Relaxed structures: Co3Ga2Ge

Shear strain was applied to Co3Ga2Ge between [100] and [001]. The strain is the decrease of the right angle between them, in hundredths of a radian. Indices refer to the conventional cell of the ordered crystal (Cmmm). Only the atoms relaxed in the strained cells.

Co3Ga2Ge (Cmmm), spin-polarized, relaxed in HSE06:
{"group": "Cmmm", "cell": {"a": 4.061, "b": 12.181, "c": 2.869}, "sites": [["Co", "2a", 0, 0, 0], ["Co", "4i", 0, 0.3395, 0], ["Ga", "4j", 0, 0.1707, 0.5], ["Ge", "2c", 0, 0.5, 0.5]]}

Co3Ga2Ge (Cmmm), +1.2% shear strain between [100] and [001], spin-polarized, relaxed in r2SCAN:
{"group": "C2/m", "cell": {"a": 4.045, "b": 12.149, "c": 2.859, "beta": 90.69}, "sites": [["Co", "2a", 0, 0, 0], ["Co", "4g", 0, 0.3396, 0], ["Ga", "4h", 0, 0.1706, 0.5], ["Ge", "2d", 0, 0.5, 0.5]]}

Co3Ga2Ge (Cmmm), +1.2% shear strain between [100] and [001], spin-polarized, relaxed in PBEsol:
{"group": "C2/m", "cell": {"a": 4.031, "b": 12.112, "c": 2.848, "beta": 90.69}, "sites": [["Co", "2a", 0, 0, 0], ["Co", "4g", 0, 0.3398, 0], ["Ga", "4h", 0, 0.1705, 0.5], ["Ge", "2d", 0, 0.5, 0.5]]}

Co3Ga2Ge (Cmmm), +1.2% shear strain between [100] and [001], spin-polarized, relaxed in HSE06:
{"group": "C2/m", "cell": {"a": 4.061, "b": 12.182, "c": 2.868, "beta": 90.69}, "sites": [["Co", "2a", 0, 0, 0], ["Co", "4g", 0, 0.3395, 0], ["Ga", "4h", 0, 0.1707, 0.5], ["Ge", "2d", 0, 0.5, 0.5]]}

Co3Ga2Ge (Cmmm), +2.4% shear strain between [100] and [001], spin-polarized, relaxed in r2SCAN (doubtful: two programs disagree under PBEsol):
{"group": "C2/m", "cell": {"a": 4.045, "b": 12.149, "c": 2.859, "beta": 91.38}, "sites": [["Co", "2a", 0, 0, 0], ["Co", "4g", 0, 0.3396, 0], ["Ga", "4h", 0, 0.1706, 0.5], ["Ge", "2d", 0, 0.5, 0.5]]}

Co3Ga2Ge (Cmmm), +2.4% shear strain between [100] and [001], spin-polarized, relaxed in PBEsol (doubtful: two programs disagree under PBEsol):
{"group": "C2/m", "cell": {"a": 4.031, "b": 12.112, "c": 2.848, "beta": 91.38}, "sites": [["Co", "2a", 0, 0, 0], ["Co", "4g", 0, 0.3398, 0], ["Ga", "4h", 0, 0.1705, 0.5], ["Ge", "2d", 0, 0.5, 0.5]]}

Co3Ga2Ge (Cmmm), +2.4% shear strain between [100] and [001], spin-polarized, relaxed in HSE06:
{"group": "C2/m", "cell": {"a": 4.062, "b": 12.182, "c": 2.868, "beta": 91.38}, "sites": [["Co", "2a", 0, 0, 0], ["Co", "4g", 0, 0.3395, 0], ["Ga", "4h", 0, 0.1707, 0.5], ["Ge", "2d", 0, 0.5, 0.5]]}

Co3Ga2Ge (Cmmm), +3.6% shear strain between [100] and [001], spin-polarized, relaxed in r2SCAN:
{"group": "C2/m", "cell": {"a": 4.046, "b": 12.149, "c": 2.859, "beta": 92.06}, "sites": [["Co", "2a", 0, 0, 0], ["Co", "4g", 0, 0.3396, 0], ["Ga", "4h", 0, 0.1707, 0.5], ["Ge", "2d", 0, 0.5, 0.5]]}

Co3Ga2Ge (Cmmm), +3.6% shear strain between [100] and [001], spin-polarized, relaxed in PBEsol:
{"group": "C2/m", "cell": {"a": 4.032, "b": 12.112, "c": 2.849, "beta": 92.06}, "sites": [["Co", "2a", 0, 0, 0], ["Co", "4g", 0, 0.3398, 0], ["Ga", "4h", 0, 0.1705, 0.5], ["Ge", "2d", 0, 0.5, 0.5]]}

Co3Ga2Ge (Cmmm), +3.6% shear strain between [100] and [001], spin-polarized, relaxed in HSE06:
{"group": "C2/m", "cell": {"a": 4.062, "b": 12.182, "c": 2.869, "beta": 92.06}, "sites": [["Co", "2a", 0, 0, 0], ["Co", "4g", 0, 0.3395, 0], ["Ga", "4h", 0, 0.1707, 0.5], ["Ge", "2d", 0, 0.5, 0.5]]}
